Mg2IrAl3 (R-3m)

Mg2IrAl3 was derived from Mg2RhAl3 (R-3m) by replacing Rh by Ir.

We optimised the atoms and lattice with plane-wave r2SCAN in our DFT code, keeping the symmetry. For comparison we relaxed it with PBEsol (our DFT code).

Computing times, on virtual CPUs of a shared AMD EPYC server
Method | k-points | One run
r2SCAN (our DFT code) | 8×8×8 | 34 s on 1 CPU
PBEsol (our DFT code) | 8×8×8 | 22 s on 1 CPU
LAK (VASP) | 8×8×8 | not given
M06-SX (VASP) | 6×6×6 | not given
HSE06 (our DFT code) | 7×7×7 | 46 s on 4 CPUs
One run is the wall time to compute the 6-atom cell from scratch, at fixed geometry with those k-points, plus any analysis of its bands, orbitals and charges, which differs between methods. M06-SX (VASP) takes its exact exchange from every second k-point along each axis.

The plasma energy is the unscreened one, from the bands' slopes on the Fermi surface, which was sampled on a fine grid of its own, and not on the k-mesh. It is not the plasmon's energy, which is shifted by transitions between bands. Among metals that have been measured, Drude fits to optical data mostly come within 10% of such values for simple and noble metals. They are up to about 40% lower for transition metals and their compounds, and lower still for strongly correlated ones. The mean over directions is a root mean square. Spin-orbit coupling can matter with Ir: in tests on metals with 5d elements, it lowered the plasma energy by 5% typically and 17% at most. The resistivity is only the part that phonons cause in a perfect, ordered crystal, by the Boltzmann equation with harmonic phonons and no thermal expansion. In tests, half of 74 compounds measured 1.1 to 2 times r2SCAN's value, or 1.2 to 2.1 times PBEsol's, in part from their defects. A quarter measured more, carbides often several times as much, and a few about a third less than was computed. Spin-orbit coupling is left out, and can matter with Ir: in tests with Ta, W, Re, Ir and Pt, leaving it out put the resistivity 4 to 36% low. The mean over directions is the inverse of the mean conductivity, and is near a polycrystal's value.

data_Mg2IrAl3
_symmetry_space_group_name_H-M 'R-3m'
_symmetry_Int_Tables_number 166
_cell_length_a 5.257
_cell_length_b 5.257
_cell_length_c 12.482
_cell_angle_alpha 90
_cell_angle_beta 90
_cell_angle_gamma 120
loop_
_atom_site_label
_atom_site_fract_x
_atom_site_fract_y
_atom_site_fract_z
Mg1 0 0 0.3711
Al1 0 0.5 0.5
Ir1 0 0 0

Method | Formation energy (eV/atom) | Volume per atom (Å³) | Resistivity from phonons at 300 K (mean over directions), in μΩ cm | Drude plasma energy (mean over directions), in eV
r2SCAN | −0.441 | 16.60 | 20.8 | 4.69
PBEsol | −0.376 | 16.58 | 23.0 | 4.55

It has no band gap in r2SCAN, and the states at the Fermi level are mainly Al p and Ir d. It has none in M06-SX or HSE06 either.

At 0 K, r2SCAN finds no imaginary vibration in a supercell of 48 atoms.